Relaxed structures: InAl4As2P3

In InAl4As2P3, every Al atom was replaced by B or Ga. Each began in the structure of InAl4As2P3, and the atoms and the lattice relaxed within its symmetry.

InAl4As2P3 (R3m), relaxed in PBEsol (our DFT code):
{"group": "R3m", "cell": {"a": 3.982, "c": 48.796}, "sites": [["Al", "3a", 0, 0, 0.0008], ["Al", "3a", 0, 0, 0.1993], ["Al", "3a", 0, 0, 0.4015], ["Al", "3a", 0, 0, 0.7985], ["As", "3a", 0, 0, 0.149], ["As", "3a", 0, 0, 0.3512], ["In", "3a", 0, 0, 0.5996], ["P", "3a", 0, 0, 0.5475], ["P", "3a", 0, 0, 0.7499], ["P", "3a", 0, 0, 0.9526]]}

InAl4As2P3 (R3m), relaxed in optB86b-vdW (VASP):
{"group": "R3m", "cell": {"a": 4.001, "c": 49.075}, "sites": [["Al", "3a", 0, 0, 0.2016], ["Al", "3a", 0, 0, 0.5984], ["Al", "3a", 0, 0, 0.8007], ["Al", "3a", 0, 0, 0.9992], ["As", "3a", 0, 0, 0.6487], ["As", "3a", 0, 0, 0.851], ["In", "3a", 0, 0, 0.4004], ["P", "3a", 0, 0, 0.0472], ["P", "3a", 0, 0, 0.2501], ["P", "3a", 0, 0, 0.4526]]}

InAl4As2P3 (R3m), relaxed in r2SCAN+SOC (our DFT code):
{"group": "R3m", "cell": {"a": 3.988, "c": 48.907}, "sites": [["Al", "3a", 0, 0, 0.2015], ["Al", "3a", 0, 0, 0.5985], ["Al", "3a", 0, 0, 0.8008], ["Al", "3a", 0, 0, 0.9991], ["As", "3a", 0, 0, 0.6488], ["As", "3a", 0, 0, 0.8511], ["In", "3a", 0, 0, 0.4003], ["P", "3a", 0, 0, 0.0472], ["P", "3a", 0, 0, 0.2501], ["P", "3a", 0, 0, 0.4526]]}

InAl4As2P3 (R3m), relaxed in HSE06 (our DFT code):
{"group": "R3m", "cell": {"a": 3.988, "c": 48.899}, "sites": [["Al", "3a", 0, 0, 0.0009], ["Al", "3a", 0, 0, 0.1992], ["Al", "3a", 0, 0, 0.4015], ["Al", "3a", 0, 0, 0.7984], ["As", "3a", 0, 0, 0.1489], ["As", "3a", 0, 0, 0.3512], ["In", "3a", 0, 0, 0.5997], ["P", "3a", 0, 0, 0.5475], ["P", "3a", 0, 0, 0.7499], ["P", "3a", 0, 0, 0.9527]]}

InAl4As2P3 (R3m), relaxed in LDA (CP2K):
{"group": "R3m", "cell": {"a": 3.953, "c": 48.458}, "sites": [["Al", "3a", 0, 0, 0.2015], ["Al", "3a", 0, 0, 0.5985], ["Al", "3a", 0, 0, 0.8007], ["Al", "3a", 0, 0, 0.9991], ["As", "3a", 0, 0, 0.6488], ["As", "3a", 0, 0, 0.851], ["In", "3a", 0, 0, 0.4004], ["P", "3a", 0, 0, 0.0473], ["P", "3a", 0, 0, 0.2501], ["P", "3a", 0, 0, 0.4526]]}

InB4As2P3 (R3m), unstable to distortion according to a learned potential, relaxed in PBEsol (our DFT code):
{"group": "R3m", "cell": {"a": 3.237, "c": 48.502}, "sites": [["As", "3a", 0, 0, 0.6362], ["As", "3a", 0, 0, 0.8583], ["B", "3a", 0, 0, 0.2069], ["B", "3a", 0, 0, 0.5933], ["B", "3a", 0, 0, 0.8153], ["B", "3a", 0, 0, 0.9852], ["In", "3a", 0, 0, 0.414], ["P", "3a", 0, 0, 0.0245], ["P", "3a", 0, 0, 0.247], ["P", "3a", 0, 0, 0.4694]]}

InB4As2P3 (R3m), unstable to distortion according to a learned potential, relaxed in r2SCAN+SOC (our DFT code):
{"group": "R3m", "cell": {"a": 3.251, "c": 49.011}, "sites": [["As", "3a", 0, 0, 0.1414], ["As", "3a", 0, 0, 0.3643], ["B", "3a", 0, 0, 0.0155], ["B", "3a", 0, 0, 0.1841], ["B", "3a", 0, 0, 0.4069], ["B", "3a", 0, 0, 0.793], ["In", "3a", 0, 0, 0.585], ["P", "3a", 0, 0, 0.53], ["P", "3a", 0, 0, 0.7532], ["P", "3a", 0, 0, 0.9765]]}

InB4As2P3 (R3m), unstable to distortion according to a learned potential, relaxed in HSE06 (our DFT code):
{"group": "R3m", "cell": {"a": 3.241, "c": 48.717}, "sites": [["As", "3a", 0, 0, 0.1415], ["As", "3a", 0, 0, 0.3641], ["B", "3a", 0, 0, 0.0153], ["B", "3a", 0, 0, 0.1843], ["B", "3a", 0, 0, 0.4068], ["B", "3a", 0, 0, 0.7931], ["In", "3a", 0, 0, 0.5852], ["P", "3a", 0, 0, 0.5303], ["P", "3a", 0, 0, 0.7531], ["P", "3a", 0, 0, 0.9762]]}

InB4As2P3 (R3m), unstable to distortion according to a learned potential, relaxed in LDA (CP2K):
{"group": "R3m", "cell": {"a": 3.214, "c": 48.164}, "sites": [["As", "3a", 0, 0, 0.6361], ["As", "3a", 0, 0, 0.8583], ["B", "3a", 0, 0, 0.2069], ["B", "3a", 0, 0, 0.5932], ["B", "3a", 0, 0, 0.8154], ["B", "3a", 0, 0, 0.9851], ["In", "3a", 0, 0, 0.4141], ["P", "3a", 0, 0, 0.0245], ["P", "3a", 0, 0, 0.247], ["P", "3a", 0, 0, 0.4694]]}

InGa4As2P3 (R3m), relaxed in r2SCAN (our DFT code) (doubtful: two programs disagree under PBEsol):
{"group": "R3m", "cell": {"a": 3.979, "c": 48.848}, "sites": [["As", "3a", 0, 0, 0.6487], ["As", "3a", 0, 0, 0.8513], ["Ga", "3a", 0, 0, 0.2016], ["Ga", "3a", 0, 0, 0.5985], ["Ga", "3a", 0, 0, 0.8011], ["Ga", "3a", 0, 0, 0.999], ["In", "3a", 0, 0, 0.4003], ["P", "3a", 0, 0, 0.0471], ["P", "3a", 0, 0, 0.25], ["P", "3a", 0, 0, 0.4526]]}

InGa4As2P3 (R3m), relaxed in PBEsol (our DFT code) (doubtful: two programs disagree under PBEsol):
{"group": "R3m", "cell": {"a": 3.969, "c": 48.713}, "sites": [["As", "3a", 0, 0, 0.1488], ["As", "3a", 0, 0, 0.3513], ["Ga", "3a", 0, 0, 0.0009], ["Ga", "3a", 0, 0, 0.1991], ["Ga", "3a", 0, 0, 0.4016], ["Ga", "3a", 0, 0, 0.7984], ["In", "3a", 0, 0, 0.5997], ["P", "3a", 0, 0, 0.5475], ["P", "3a", 0, 0, 0.75], ["P", "3a", 0, 0, 0.9528]]}

InGa4As2P3 (R3m), relaxed in optB86b-vdW (VASP):
{"group": "R3m", "cell": {"a": 3.999, "c": 49.08}, "sites": [["As", "3a", 0, 0, 0.6487], ["As", "3a", 0, 0, 0.8512], ["Ga", "3a", 0, 0, 0.2017], ["Ga", "3a", 0, 0, 0.5984], ["Ga", "3a", 0, 0, 0.8009], ["Ga", "3a", 0, 0, 0.9991], ["In", "3a", 0, 0, 0.4003], ["P", "3a", 0, 0, 0.0472], ["P", "3a", 0, 0, 0.25], ["P", "3a", 0, 0, 0.4525]]}

InGa4As2P3 (R3m), relaxed in r2SCAN+SOC (our DFT code):
{"group": "R3m", "cell": {"a": 3.978, "c": 48.841}, "sites": [["As", "3a", 0, 0, 0.6487], ["As", "3a", 0, 0, 0.8513], ["Ga", "3a", 0, 0, 0.2016], ["Ga", "3a", 0, 0, 0.5985], ["Ga", "3a", 0, 0, 0.8011], ["Ga", "3a", 0, 0, 0.999], ["In", "3a", 0, 0, 0.4002], ["P", "3a", 0, 0, 0.0471], ["P", "3a", 0, 0, 0.25], ["P", "3a", 0, 0, 0.4525]]}

InGa4As2P3 (R3m), relaxed in HSE06 (our DFT code):
{"group": "R3m", "cell": {"a": 3.986, "c": 48.925}, "sites": [["As", "3a", 0, 0, 0.6488], ["As", "3a", 0, 0, 0.8512], ["Ga", "3a", 0, 0, 0.2016], ["Ga", "3a", 0, 0, 0.5985], ["Ga", "3a", 0, 0, 0.8009], ["Ga", "3a", 0, 0, 0.9991], ["In", "3a", 0, 0, 0.4002], ["P", "3a", 0, 0, 0.0473], ["P", "3a", 0, 0, 0.25], ["P", "3a", 0, 0, 0.4524]]}

InGa4As2P3 (R3m), relaxed in LDA (CP2K):
{"group": "R3m", "cell": {"a": 3.942, "c": 48.413}, "sites": [["As", "3a", 0, 0, 0.1488], ["As", "3a", 0, 0, 0.3513], ["Ga", "3a", 0, 0, 0.0009], ["Ga", "3a", 0, 0, 0.1991], ["Ga", "3a", 0, 0, 0.4016], ["Ga", "3a", 0, 0, 0.7984], ["In", "3a", 0, 0, 0.5997], ["P", "3a", 0, 0, 0.5475], ["P", "3a", 0, 0, 0.75], ["P", "3a", 0, 0, 0.9528]]}

InGa4As2P3 (R3m), held on the lattice of InAl4As2P3, relaxed in r2SCAN (our DFT code):
{"group": "R3m", "cell": {"a": 3.988, "c": 48.911}, "sites": [["As", "3a", 0, 0, 0.6487], ["As", "3a", 0, 0, 0.8513], ["Ga", "3a", 0, 0, 0.2016], ["Ga", "3a", 0, 0, 0.5985], ["Ga", "3a", 0, 0, 0.8011], ["Ga", "3a", 0, 0, 0.999], ["In", "3a", 0, 0, 0.4002], ["P", "3a", 0, 0, 0.0471], ["P", "3a", 0, 0, 0.25], ["P", "3a", 0, 0, 0.4525]]}

InGa4As2P3 (R3m), held on the lattice of InAl4As2P3, relaxed in PBEsol (our DFT code):
{"group": "R3m", "cell": {"a": 3.982, "c": 48.796}, "sites": [["As", "3a", 0, 0, 0.1488], ["As", "3a", 0, 0, 0.3513], ["Ga", "3a", 0, 0, 0.0009], ["Ga", "3a", 0, 0, 0.1991], ["Ga", "3a", 0, 0, 0.4016], ["Ga", "3a", 0, 0, 0.7984], ["In", "3a", 0, 0, 0.5997], ["P", "3a", 0, 0, 0.5475], ["P", "3a", 0, 0, 0.75], ["P", "3a", 0, 0, 0.9528]]}

InGa4As2P3 (R3m), held on the lattice of InAl4As2P3, relaxed in r2SCAN+SOC (our DFT code):
{"group": "R3m", "cell": {"a": 3.988, "c": 48.906}, "sites": [["As", "3a", 0, 0, 0.6487], ["As", "3a", 0, 0, 0.8513], ["Ga", "3a", 0, 0, 0.2016], ["Ga", "3a", 0, 0, 0.5985], ["Ga", "3a", 0, 0, 0.801], ["Ga", "3a", 0, 0, 0.999], ["In", "3a", 0, 0, 0.4002], ["P", "3a", 0, 0, 0.0471], ["P", "3a", 0, 0, 0.25], ["P", "3a", 0, 0, 0.4525]]}

InGa4As2P3 (R3m), held on the lattice of InAl4As2P3, relaxed in HSE06 (our DFT code):
{"group": "R3m", "cell": {"a": 3.988, "c": 48.899}, "sites": [["As", "3a", 0, 0, 0.6488], ["As", "3a", 0, 0, 0.8512], ["Ga", "3a", 0, 0, 0.2016], ["Ga", "3a", 0, 0, 0.5985], ["Ga", "3a", 0, 0, 0.8009], ["Ga", "3a", 0, 0, 0.9991], ["In", "3a", 0, 0, 0.4002], ["P", "3a", 0, 0, 0.0473], ["P", "3a", 0, 0, 0.25], ["P", "3a", 0, 0, 0.4524]]}

InGa4As2P3 (R3m), held on the lattice of InAl4As2P3, relaxed in LDA (CP2K):
{"group": "R3m", "cell": {"a": 3.953, "c": 48.458}, "sites": [["As", "3a", 0, 0, 0.6487], ["As", "3a", 0, 0, 0.8512], ["Ga", "3a", 0, 0, 0.2016], ["Ga", "3a", 0, 0, 0.5984], ["Ga", "3a", 0, 0, 0.8009], ["Ga", "3a", 0, 0, 0.9991], ["In", "3a", 0, 0, 0.4003], ["P", "3a", 0, 0, 0.0472], ["P", "3a", 0, 0, 0.25], ["P", "3a", 0, 0, 0.4525]]}
